Relaxed structures from a DFT study of Sc on Ga's site in ZnInGaO4 (R3m)

They can include metastable forms and reference structures, such as a clean host or a free molecule. Learned potentials proposed many of the starting structures, and made any amorphous part.

A periodic cell (Ga8In9O36ScZn9), relaxed in r2SCAN:
63
Lattice="-4.966 -8.6013 0 4.966 -8.6013 0 -1.6553 -4.7785 8.5883" pbc="T T T"
Zn 1.652 -8.609 0
Zn 3.311 -5.735 0.001
O 1.653 -12.425 0.417
O -1.653 -6.7 0.548
O 0.006 -3.826 0.547
O -0.003 -15.297 0.553
O -1.664 -12.426 0.551
O -3.304 -9.566 0.557
O -0.006 -9.554 0.552
O 3.311 -9.555 0.553
O 1.654 -6.694 0.555
O 0.009 -17.209 2.503
Ga -0.012 -15.318 2.528
O 1.656 -14.433 2.502
O -1.653 -14.338 2.505
Ga -1.68 -12.427 2.525
Sc 1.656 -12.426 2.506
O -3.308 -11.466 2.515
O -0.079 -11.424 2.497
O 3.394 -11.422 2.501
Ga -3.308 -9.56 2.524
Ga -0.012 -9.537 2.524
Ga 3.327 -9.535 2.528
O -1.658 -8.607 2.515
O 1.657 -8.604 2.508
Ga -1.642 -6.715 2.522
Ga 1.654 -6.691 2.52
O 0 -5.736 2.497
Ga 0.027 -3.824 2.522
O -1.654 -18.159 4.481
O -3.314 -15.29 4.466
O -0.001 -15.294 4.48
O -4.968 -12.433 4.475
O -1.65 -12.427 4.479
O -3.312 -9.558 4.473
O 0.003 -9.563 4.479
O -1.65 -6.687 4.475
O 1.653 -12.424 4.574
In -1.658 -14.335 5.538
In -3.311 -11.472 5.535
In -1.654 -8.602 5.535
In 1.652 -8.601 5.537
In -0.001 -5.734 5.544
In 0 -17.203 5.557
In 1.656 -14.341 5.572
In -0.007 -11.465 5.588
In 3.315 -11.469 5.573
O -1.67 -16.24 6.589
O -3.313 -13.38 6.601
O -0.017 -13.389 6.625
O -4.961 -10.521 6.595
O -1.668 -10.507 6.613
O 1.655 -10.495 6.626
O -3.302 -7.646 6.594
O -0.003 -7.644 6.6
O -1.644 -4.787 6.626
Zn -1.681 -16.237 8.55
Zn -6.615 -13.387 8.587
Zn -3.313 -13.385 8.564
Zn -4.967 -10.537 8.555
Zn -1.658 -10.516 8.58
Zn -3.292 -7.636 8.554
Zn 0 -7.648 8.563

A periodic cell (Ga8In9O36ScZn9, charge +2), relaxed in r2SCAN:
63
Lattice="-4.966 -8.6013 0 4.966 -8.6013 0 -1.6553 -4.7785 8.5883" pbc="T T T"
Zn -4.91 -8.614 0.004
Zn 1.662 -8.607 0.015
Zn 3.261 -5.745 0.008
O -0.057 -15.314 0.531
O -1.719 -12.447 0.539
O -0.019 -9.516 0.542
O -3.264 -9.569 0.561
O 3.359 -9.506 0.563
O -1.596 -6.723 0.556
O 1.623 -6.699 0.553
O 0.101 -3.822 0.572
O 2.477 -11.959 1.149
O 1.61 -14.478 2.354
O -0.134 -11.45 2.352
O 3.238 -11.523 2.391
O 0.005 -17.231 2.509
Ga -0.058 -15.357 2.524
O -1.671 -14.347 2.488
Ga -1.734 -12.442 2.527
Ga -3.302 -9.566 2.523
Ga -0.028 -9.555 2.517
Ga 3.298 -9.495 2.508
O 1.636 -8.615 2.487
Ga -1.648 -6.722 2.523
Ga 1.639 -6.704 2.511
O -0.007 -5.748 2.537
Ga 0.061 -3.872 2.51
O -3.326 -11.463 2.566
O -1.659 -8.609 2.568
Sc 1.441 -12.552 2.775
O -1.656 -18.244 4.436
O -5.059 -12.367 4.44
O -3.301 -15.315 4.46
O 0.001 -15.284 4.469
O -1.619 -12.426 4.473
O -3.344 -9.562 4.469
O 0.015 -9.635 4.454
O -1.711 -6.648 4.454
O 1.648 -12.418 4.699
In -1.653 -8.613 5.436
In -0.015 -17.215 5.512
In -1.665 -14.337 5.524
In -3.323 -11.463 5.494
In 1.641 -8.625 5.503
In -0.017 -5.732 5.479
In 1.641 -14.357 5.643
In -0.043 -11.461 5.694
In 3.307 -11.463 5.697
O -0.026 -7.646 6.541
O -1.655 -16.277 6.618
O -3.345 -13.367 6.552
O -1.708 -10.479 6.6
O 1.641 -10.469 6.646
O -3.31 -7.683 6.562
O -1.625 -4.813 6.645
O -0.039 -13.417 6.651
O -4.96 -10.48 6.676
Zn -2.926 -7.454 8.372
Zn -1.968 -16.078 8.505
Zn -3.307 -13.373 8.507
Zn -1.648 -10.494 8.55
Zn 0.018 -7.623 8.488
Zn -4.952 -10.841 8.566

A periodic cell (Ga24In25O100ScZn25), relaxed in r2SCAN:
175
Lattice="-8.2766 -4.7785 8.5883 0 9.557 8.5883 -8.2766 4.7785 -8.5883" pbc="T T T"
Ga -9.93 3.823 -6.064
Ga -6.622 3.823 -6.064
O -8.276 4.778 -6.083
Ga -8.276 6.688 -6.064
O -9.931 3.824 -4.116
O -6.623 3.824 -4.116
O -8.277 6.689 -4.116
In -13.243 1.911 -3.037
In -9.935 1.909 -3.048
In -6.619 1.91 -3.048
In -3.311 1.911 -3.037
In -11.591 4.777 -3.048
In -8.277 4.778 -3.033
In -4.964 4.778 -3.048
In -9.933 7.649 -3.048
In -6.621 7.649 -3.049
In -8.277 10.512 -3.037
O -11.587 2.867 -1.983
O -8.277 2.854 -2
O -4.967 2.867 -1.983
O -9.944 5.741 -2
O -6.61 5.741 -2
O -8.277 8.601 -1.984
Zn -8.276 2.84 -0.038
Zn -11.589 2.866 -0.016
Zn -4.964 2.866 -0.015
Zn -9.955 5.747 -0.038
Zn -6.597 5.747 -0.038
Zn -8.276 8.603 -0.016
O -8.275 4.778 0.422
O -9.939 1.905 0.548
O -6.614 1.904 0.549
O -11.597 4.775 0.548
O -4.956 4.776 0.549
O -9.934 7.655 0.548
O -6.619 7.655 0.548
O -13.244 1.911 0.554
O -3.308 1.91 0.554
O -8.277 10.514 0.554
Ga -11.592 -0.961 2.525
Ga -8.276 -0.959 2.527
Ga -4.96 -0.961 2.525
O -13.242 0 2.507
O -9.937 -0.019 2.509
O -6.614 -0.019 2.51
O -3.309 -0.001 2.507
Ga -13.241 1.912 2.523
Ga -9.942 1.88 2.525
Ga -6.609 1.88 2.526
Ga -3.311 1.911 2.524
O -8.275 2.774 2.502
O -14.897 2.866 2.507
O -11.582 2.869 2.503
O -4.969 2.869 2.502
O -1.654 2.866 2.507
Ga -14.904 4.776 2.525
Ga -11.618 4.783 2.525
Sc -8.275 4.778 2.497
Ga -4.932 4.784 2.526
Ga -1.648 4.776 2.525
O -13.26 5.737 2.509
O -3.291 5.737 2.509
O -10.011 5.78 2.498
O -6.54 5.78 2.502
Ga -13.245 7.647 2.527
Ga -3.307 7.647 2.527
Ga -9.952 7.67 2.525
Ga -6.599 7.67 2.526
O -11.599 8.615 2.509
O -8.275 8.596 2.504
O -4.953 8.615 2.509
Ga -11.588 10.519 2.525
Ga -8.276 10.511 2.523
Ga -4.964 10.519 2.525
O -9.931 11.468 2.507
O -6.621 11.468 2.507
O -11.588 -0.959 4.475
O -8.277 -0.955 4.477
O -4.966 -0.959 4.475
O -13.238 1.914 4.47
O -9.933 1.91 4.482
O -6.62 1.91 4.482
O -3.316 1.914 4.47
O -14.901 4.78 4.475
O -11.589 4.779 4.481
O -4.964 4.778 4.482
O -1.653 4.78 4.475
O -13.242 7.645 4.477
O -9.933 7.646 4.481
O -6.621 7.647 4.482
O -3.312 7.645 4.477
O -11.59 10.514 4.475
O -8.277 10.507 4.47
O -4.964 10.514 4.475
O -8.277 4.778 4.56
In -8.277 -2.867 5.55
In -9.934 -0.001 5.55
In -6.62 -0.001 5.55
In -11.589 2.867 5.55
In -13.244 5.733 5.549
In -14.898 8.601 5.55
In -11.587 8.603 5.549
In -8.278 8.602 5.55
In -4.966 8.603 5.55
In -1.656 8.602 5.55
In -8.276 2.86 5.583
In -4.966 2.867 5.551
In -9.938 5.737 5.584
In -6.615 5.737 5.583
In -3.309 5.733 5.55
O -9.931 -1.913 6.609
O -6.622 -1.913 6.609
O -8.277 0.948 6.616
O -11.588 0.954 6.608
O -4.966 0.953 6.608
O -13.246 3.824 6.608
O -9.947 3.814 6.629
O -6.607 3.815 6.629
O -3.308 3.824 6.608
O -14.899 6.691 6.609
O -11.595 6.694 6.616
O -8.277 6.707 6.628
O -4.959 6.694 6.616
O -1.655 6.691 6.609
O -13.244 9.557 6.609
O -9.935 9.559 6.608
O -6.62 9.558 6.607
O -3.31 9.557 6.609
Zn -9.931 -1.912 8.577
Zn -6.622 -1.912 8.577
Zn -11.581 0.956 8.574
Zn -8.276 0.954 8.582
Zn -4.972 0.956 8.574
Zn -13.239 3.828 8.574
Zn -9.934 3.821 8.591
Zn -6.618 3.821 8.591
Zn -3.313 3.828 8.574
Zn -14.899 6.691 8.576
Zn -11.589 6.691 8.583
Zn -8.276 6.693 8.591
Zn -4.965 6.69 8.582
Zn -1.655 6.691 8.577
Zn -13.244 9.557 8.576
Zn -9.934 9.551 8.574
Zn -6.619 9.551 8.574
Zn -3.309 9.557 8.577
O -8.277 -2.868 9.142
O -9.929 -0.003 9.143
O -6.624 -0.003 9.143
O -11.591 2.865 9.148
O -8.276 2.866 9.147
O -4.962 2.865 9.148
O -13.244 5.738 9.143
O -9.933 5.735 9.147
O -6.62 5.734 9.147
O -3.309 5.738 9.143
O -14.899 8.602 9.142
O -11.591 8.601 9.143
O -8.277 8.605 9.148
O -4.962 8.6 9.143
O -1.655 8.602 9.142
O -8.275 0.956 11.096
Ga -8.276 2.866 11.116
O -9.93 3.823 11.097
O -6.622 3.823 11.097
Ga -9.931 5.734 11.115
Ga -6.62 5.734 11.116
O -11.586 6.689 11.095
O -8.276 6.688 11.096
O -4.966 6.689 11.096
O -8.277 2.867 13.065
O -9.933 5.734 13.065
O -6.622 5.734 13.065
O -8.277 4.779 15.197
Zn -8.277 4.779 17.165

A periodic cell (Ga8In9O36ScZn9), relaxed in HSE06:
63
Lattice="-4.966 -8.6013 0 4.966 -8.6013 0 -1.6553 -4.7785 8.5883" pbc="T T T"
O 1.653 -12.425 0.439
O -0.006 -15.295 0.554
O -1.664 -12.426 0.555
O -3.306 -9.563 0.564
O -0.005 -9.553 0.555
O 3.308 -9.554 0.554
O -1.652 -6.698 0.552
O 1.653 -6.692 0.56
O 0.006 -3.826 0.552
O 0.007 -17.208 2.508
Ga -0.006 -15.317 2.529
O 1.657 -14.422 2.506
O -1.651 -14.336 2.51
Ga -1.677 -12.422 2.527
Sc 1.657 -12.426 2.506
O -3.309 -11.467 2.522
O -0.07 -11.43 2.504
O 3.385 -11.429 2.506
Ga -3.308 -9.56 2.528
Ga -0.015 -9.543 2.527
Ga 3.328 -9.541 2.529
O -1.657 -8.606 2.521
O 1.657 -8.608 2.511
Ga -1.646 -6.714 2.526
Ga 1.655 -6.692 2.523
O -0.001 -5.735 2.503
Ga 0.024 -3.822 2.526
O -1.655 -18.16 4.483
O -3.313 -15.292 4.468
O 0 -15.294 4.482
O -4.968 -12.434 4.48
O -1.65 -12.428 4.483
O -3.312 -9.559 4.477
O 0.004 -9.563 4.483
O -1.65 -6.687 4.48
O 1.655 -12.426 4.559
In -1.657 -14.335 5.535
In -3.31 -11.473 5.533
In -1.652 -8.602 5.533
In 1.653 -8.602 5.535
In 0 -5.736 5.542
In -0.002 -17.203 5.553
In 1.656 -14.34 5.569
In -0.005 -11.467 5.582
In 3.314 -11.469 5.57
O -1.669 -16.24 6.582
O -3.313 -13.381 6.594
O -0.015 -13.389 6.612
O -4.962 -10.521 6.586
O -1.664 -10.509 6.6
O 1.654 -10.497 6.613
O -3.303 -7.646 6.586
O -0.001 -7.644 6.593
O -1.644 -4.786 6.613
Zn -1.679 -16.236 8.55
Zn -3.314 -13.383 8.564
Zn -0.005 -13.383 8.582
Zn -4.967 -10.536 8.554
Zn -1.659 -10.514 8.577
Zn 1.653 -10.511 8.583
Zn -3.293 -7.637 8.555
Zn -0.001 -7.646 8.564
Zn -1.652 -4.783 8.582

A periodic cell (Ga8In9O36ScZn9, charge +1, net moment 1 μB), relaxed in HSE06:
63
Lattice="-4.966 -8.6013 0 4.966 -8.6013 0 -1.6553 -4.7785 8.5883" pbc="T T T"
Zn -0.026 -11.456 0.109
O 1.67 -12.436 0.421
O -1.69 -12.45 0.519
O -3.3 -9.566 0.547
O 0.001 -9.519 0.516
O 0.001 -15.301 0.557
O 3.316 -9.558 0.557
O -1.649 -6.689 0.554
O 1.653 -6.692 0.555
O -0.001 -3.833 0.555
O -0.085 -11.42 2.284
O 0.013 -17.213 2.509
Ga -0.007 -15.33 2.535
O 1.652 -14.427 2.523
O -1.649 -14.344 2.503
Ga -1.708 -12.447 2.518
Sc 1.681 -12.442 2.5
O -3.308 -11.472 2.506
O 3.386 -11.423 2.524
Ga -3.306 -9.562 2.513
Ga -0.008 -9.504 2.52
Ga 3.337 -9.535 2.535
O -1.652 -8.606 2.504
O 1.662 -8.606 2.501
Ga -1.64 -6.714 2.521
Ga 1.662 -6.696 2.527
O 0.013 -5.744 2.524
Ga 0.026 -3.827 2.521
O -1.604 -12.41 4.443
O 0.011 -9.612 4.443
O -1.653 -18.121 4.509
O -3.274 -15.316 4.496
O -0.031 -15.316 4.508
O -4.961 -12.435 4.471
O 1.632 -12.413 4.529
O -3.301 -9.565 4.46
O -1.645 -6.695 4.47
In -3.301 -11.469 5.514
In -1.651 -8.612 5.516
In 0.001 -5.739 5.535
In 0.026 -17.219 5.584
In -1.649 -14.316 5.558
In 1.662 -14.343 5.559
In 0.004 -11.473 5.621
In 3.317 -11.473 5.561
In 1.638 -8.62 5.56
O -3.303 -13.372 6.57
O -0.005 -13.396 6.608
O -4.958 -10.53 6.577
O -1.661 -10.511 6.59
O 1.665 -10.504 6.609
O -0.004 -7.66 6.573
O -3.294 -7.647 6.578
O -1.646 -4.785 6.596
O -1.673 -16.239 6.724
Zn -3.333 -13.361 8.541
Zn -4.97 -10.558 8.54
Zn -3.275 -7.624 8.54
Zn -0.028 -7.641 8.544
Zn 0.029 -13.372 8.574
Zn -1.658 -10.514 8.567
Zn 1.66 -10.544 8.577
Zn -1.651 -4.785 8.57

A periodic cell (Ga8In9O36ScZn9, charge +2), relaxed in HSE06:
63
Lattice="-4.966 -8.6013 0 4.966 -8.6013 0 -1.6553 -4.7785 8.5883" pbc="T T T"
Zn 1.655 -8.604 0.005
O -0.043 -15.302 0.54
O -1.699 -12.444 0.543
O -0.02 -9.527 0.548
O -3.279 -9.567 0.564
O 3.358 -9.503 0.568
O -1.612 -6.72 0.562
O 1.634 -6.696 0.556
O 0.096 -3.823 0.576
O 2.484 -11.951 1.178
O 1.611 -14.464 2.392
O -0.126 -11.452 2.389
O 3.227 -11.527 2.375
O 0.003 -17.222 2.514
Ga -0.049 -15.349 2.534
O -1.666 -14.344 2.497
Ga -1.723 -12.437 2.534
Ga -3.307 -9.566 2.525
Ga -0.032 -9.557 2.525
Ga 3.295 -9.483 2.506
O 1.631 -8.613 2.49
Ga -1.655 -6.726 2.533
Ga 1.642 -6.702 2.512
O -0.008 -5.755 2.526
Ga 0.067 -3.881 2.512
O -3.321 -11.468 2.558
O -1.663 -8.612 2.559
Sc 1.448 -12.545 2.775
O -1.659 -18.239 4.43
O -5.052 -12.378 4.436
O -3.305 -15.312 4.463
O -0.003 -15.288 4.481
O -1.628 -12.429 4.483
O -3.34 -9.564 4.475
O 0.009 -9.622 4.464
O -1.701 -6.659 4.466
O 1.645 -12.422 4.688
In -0.017 -17.216 5.505
In -1.668 -14.338 5.52
In -3.322 -11.471 5.492
In -1.651 -8.615 5.454
In 1.639 -8.622 5.498
In -0.016 -5.736 5.492
In 1.641 -14.357 5.637
In -0.043 -11.462 5.688
In 3.307 -11.464 5.673
O -0.021 -7.648 6.544
O -1.656 -16.279 6.597
O -3.344 -13.369 6.551
O -0.04 -13.415 6.636
O -4.963 -10.487 6.647
O -1.706 -10.487 6.595
O 1.644 -10.473 6.624
O -3.311 -7.679 6.558
O -1.626 -4.806 6.627
Zn -2.935 -7.456 8.379
Zn -1.974 -16.071 8.479
Zn -3.31 -13.376 8.516
Zn -4.952 -10.856 8.535
Zn 0.024 -7.632 8.502
Zn -6.577 -13.379 8.583
Zn -1.651 -10.502 8.555
Zn 1.617 -10.52 8.583

A periodic cell (Ga8In9O36ScZn9, charge +2), relaxed in DD-RSH-CAM:
63
Lattice="-4.966 -8.6013 0 4.966 -8.6013 0 -1.6553 -4.7785 8.5883" pbc="T T T"
Zn 1.649 -8.602 0.01
O -0.035 -15.302 0.548
O -1.692 -12.438 0.55
O -3.286 -9.568 0.57
O -0.027 -9.531 0.558
O 3.356 -9.503 0.575
O -1.621 -6.724 0.57
O 1.638 -6.694 0.564
O 0.094 -3.823 0.583
O 2.501 -11.943 1.203
O 1.61 -14.457 2.408
O -0.122 -11.454 2.406
O 3.237 -11.521 2.372
O 0.002 -17.216 2.513
Ga -0.044 -15.344 2.536
O -1.664 -14.343 2.496
Ga -1.718 -12.435 2.535
Ga -3.308 -9.566 2.525
Ga -0.036 -9.557 2.528
Ga 3.296 -9.474 2.505
O 1.629 -8.612 2.485
Ga -1.658 -6.727 2.537
Ga 1.642 -6.701 2.513
O -0.009 -5.757 2.514
Ga 0.074 -3.885 2.512
O -3.317 -11.47 2.55
O -1.665 -8.612 2.552
Sc 1.462 -12.536 2.783
O -1.661 -18.233 4.426
O -5.046 -12.385 4.432
O -3.308 -15.31 4.458
O -0.005 -15.29 4.481
O -1.632 -12.431 4.482
O -3.339 -9.565 4.473
O 0.006 -9.615 4.464
O -1.697 -6.664 4.467
O 1.64 -12.426 4.695
In -0.016 -17.215 5.495
In -1.669 -14.336 5.513
In -3.318 -11.473 5.487
In -1.651 -8.617 5.458
In 1.635 -8.622 5.495
In -0.016 -5.739 5.496
In 1.64 -14.357 5.636
In -0.044 -11.462 5.686
In 3.304 -11.466 5.661
O -3.345 -13.37 6.544
O -0.02 -7.65 6.541
O -1.66 -16.279 6.579
O -0.042 -13.415 6.629
O -4.968 -10.496 6.625
O -1.704 -10.492 6.589
O 1.646 -10.474 6.615
O -3.309 -7.674 6.553
O -1.626 -4.804 6.619
Zn -2.942 -7.458 8.388
Zn -1.978 -16.065 8.467
Zn -3.313 -13.379 8.524
Zn -4.952 -10.866 8.522
Zn 0.022 -7.639 8.513
Zn -6.585 -13.376 8.587
Zn -1.652 -10.508 8.565
Zn 1.623 -10.518 8.587

A periodic cell (Ga8In9O36ScZn9), relaxed in DD-RSH-CAM:
63
Lattice="-4.966 -8.6013 0 4.966 -8.6013 0 -1.6553 -4.7785 8.5883" pbc="T T T"
O 1.654 -12.426 0.454
O -0.007 -15.294 0.563
O -1.664 -12.427 0.565
O -3.307 -9.562 0.574
O -0.003 -9.552 0.565
O 3.308 -9.553 0.563
O -1.65 -6.697 0.561
O 1.653 -6.692 0.571
O 0.006 -3.827 0.561
O 0.006 -17.208 2.509
Ga -0.003 -15.317 2.529
O 1.657 -14.42 2.507
O -1.65 -14.335 2.51
Ga -1.677 -12.418 2.528
Sc 1.656 -12.426 2.509
O -3.31 -11.468 2.524
O -0.068 -11.431 2.506
O 3.384 -11.43 2.507
Ga -3.308 -9.56 2.531
Ga -0.018 -9.545 2.528
Ga 3.33 -9.544 2.529
O -1.657 -8.605 2.523
O 1.656 -8.609 2.512
Ga -1.649 -6.715 2.527
Ga 1.655 -6.692 2.524
O -0.002 -5.735 2.504
Ga 0.024 -3.819 2.527
O -1.657 -18.158 4.479
O -3.313 -15.292 4.465
O -0.003 -15.293 4.478
O -4.968 -12.436 4.478
O -1.65 -12.432 4.481
O -3.312 -9.558 4.476
O 0.007 -9.562 4.481
O -1.648 -6.686 4.477
O 1.656 -12.426 4.556
In -0.005 -17.202 5.55
In -1.659 -14.338 5.537
In -3.31 -11.474 5.53
In -1.651 -8.601 5.53
In 1.654 -8.6 5.536
In 0.001 -5.738 5.541
In 1.655 -14.34 5.567
In -0.004 -11.468 5.58
In 3.313 -11.468 5.568
O -1.669 -16.24 6.574
O -3.314 -13.38 6.585
O -0.016 -13.389 6.6
O -4.963 -10.521 6.574
O -1.663 -10.509 6.587
O 1.653 -10.496 6.601
O -3.303 -7.645 6.575
O -0.002 -7.645 6.585
O -1.643 -4.786 6.602
Zn -1.678 -16.237 8.554
Zn -3.313 -13.383 8.569
Zn -0.005 -13.382 8.583
Zn -4.966 -10.536 8.556
Zn -1.657 -10.514 8.577
Zn 1.652 -10.511 8.584
Zn -3.293 -7.637 8.556
Zn -0.001 -7.646 8.569
Zn -1.652 -4.783 8.584

A periodic cell (Ga8In9O36ScZn9, charge +1, net moment 1 μB), relaxed in DD-RSH-CAM:
63
Lattice="-4.966 -8.6013 0 4.966 -8.6013 0 -1.6553 -4.7785 8.5883" pbc="T T T"
Zn -0.065 -11.439 0.185
O 1.628 -12.41 0.428
O -0.001 -15.293 0.556
O -1.698 -12.445 0.564
O -3.305 -9.565 0.552
O 3.309 -9.558 0.556
O -0.007 -9.52 0.559
O -1.653 -6.679 0.563
O 1.662 -6.698 0.569
O -0.013 -3.835 0.564
O -0.08 -11.426 2.427
O 0.01 -17.211 2.521
Ga 0.002 -15.319 2.516
O 1.66 -14.426 2.517
O -1.648 -14.34 2.532
Ga -1.698 -12.425 2.525
Sc 1.664 -12.431 2.525
O -3.316 -11.47 2.503
O 3.389 -11.427 2.52
Ga -3.3 -9.566 2.498
Ga -0.026 -9.527 2.522
Ga 3.332 -9.547 2.514
O -1.659 -8.6 2.502
O 1.657 -8.612 2.53
Ga -1.638 -6.716 2.528
Ga 1.675 -6.705 2.521
O 0.031 -5.755 2.544
Ga 0.028 -3.828 2.528
O -3.28 -9.578 4.445
O -1.658 -18.14 4.492
O -3.235 -15.342 4.532
O -0.012 -15.302 4.488
O -4.954 -12.443 4.482
O -1.637 -12.394 4.457
O -0.023 -9.595 4.456
O -1.634 -6.697 4.484
O 1.651 -12.421 4.56
In 0.054 -17.236 5.433
In -1.62 -14.256 5.469
In -3.303 -11.471 5.525
In 1.594 -8.678 5.46
In -1.653 -8.612 5.525
In 0.014 -5.743 5.541
In 1.67 -14.344 5.558
In -0.004 -11.47 5.593
In 3.325 -11.48 5.56
O -1.641 -16.228 6.647
O -3.285 -13.388 6.564
O -0.006 -13.391 6.591
O -4.959 -10.498 6.552
O -1.66 -10.511 6.59
O 1.661 -10.498 6.59
O -3.322 -7.66 6.554
O 0.023 -7.67 6.565
O -1.635 -4.793 6.595
Zn -4.967 -10.53 8.536
Zn -3.298 -7.639 8.538
Zn -3.317 -13.363 8.556
Zn 0.002 -13.381 8.578
Zn -1.652 -10.519 8.578
Zn 1.654 -10.521 8.579
Zn -0.021 -7.655 8.558
Zn -1.653 -4.782 8.575

A periodic cell (Ga8In9O36ScZn9, charge +1, net moment 1 μB), relaxed in HSE06:
63
Lattice="-4.966 -8.6013 0 4.966 -8.6013 0 -1.6553 -4.7785 8.5883" pbc="T T T"
Zn -0.033 -11.455 0.096
O 1.647 -12.421 0.399
O -1.677 -12.439 0.532
O -0.003 -9.538 0.528
O 1.663 -6.698 0.55
O -0.002 -15.295 0.559
O -3.306 -9.564 0.551
O 3.31 -9.556 0.558
O -1.647 -6.681 0.556
O -0.008 -3.838 0.557
O -0.077 -11.427 2.378
O 0.009 -17.211 2.53
Ga -0.004 -15.321 2.526
O 1.658 -14.418 2.509
O -1.651 -14.341 2.522
Ga -1.697 -12.433 2.517
Sc 1.663 -12.431 2.526
O -3.312 -11.471 2.501
O 3.381 -11.429 2.51
Ga -3.305 -9.563 2.509
Ga -0.017 -9.522 2.516
Ga 3.331 -9.54 2.523
O -1.656 -8.602 2.499
O 1.657 -8.608 2.521
Ga -1.637 -6.713 2.528
Ga 1.671 -6.702 2.506
O 0.028 -5.752 2.532
Ga 0.027 -3.829 2.528
O -1.655 -18.138 4.5
O -3.266 -15.321 4.508
O -0.014 -15.304 4.498
O -4.963 -12.437 4.479
O -1.625 -12.413 4.457
O 1.644 -12.418 4.549
O -3.293 -9.57 4.459
O 0.003 -9.594 4.457
O -1.643 -6.691 4.479
In 0.032 -17.222 5.522
In -1.646 -14.304 5.523
In -3.301 -11.472 5.523
In -1.651 -8.612 5.524
In 1.628 -8.629 5.522
In 0.004 -5.738 5.546
In 1.665 -14.343 5.564
In -0.004 -11.471 5.601
In 3.321 -11.475 5.566
O -3.303 -13.376 6.582
O -0.009 -13.395 6.603
O -4.955 -10.524 6.577
O -1.66 -10.512 6.597
O 1.66 -10.499 6.603
O -3.295 -7.651 6.577
O -0.002 -7.658 6.582
O -1.645 -4.786 6.609
O -1.659 -16.248 6.66
Zn -4.964 -10.554 8.535
Zn -3.276 -7.629 8.533
Zn -3.325 -13.363 8.551
Zn 0.011 -13.381 8.565
Zn -1.65 -10.518 8.567
Zn 1.659 -10.526 8.567
Zn -0.023 -7.649 8.552
Zn -1.652 -4.783 8.575
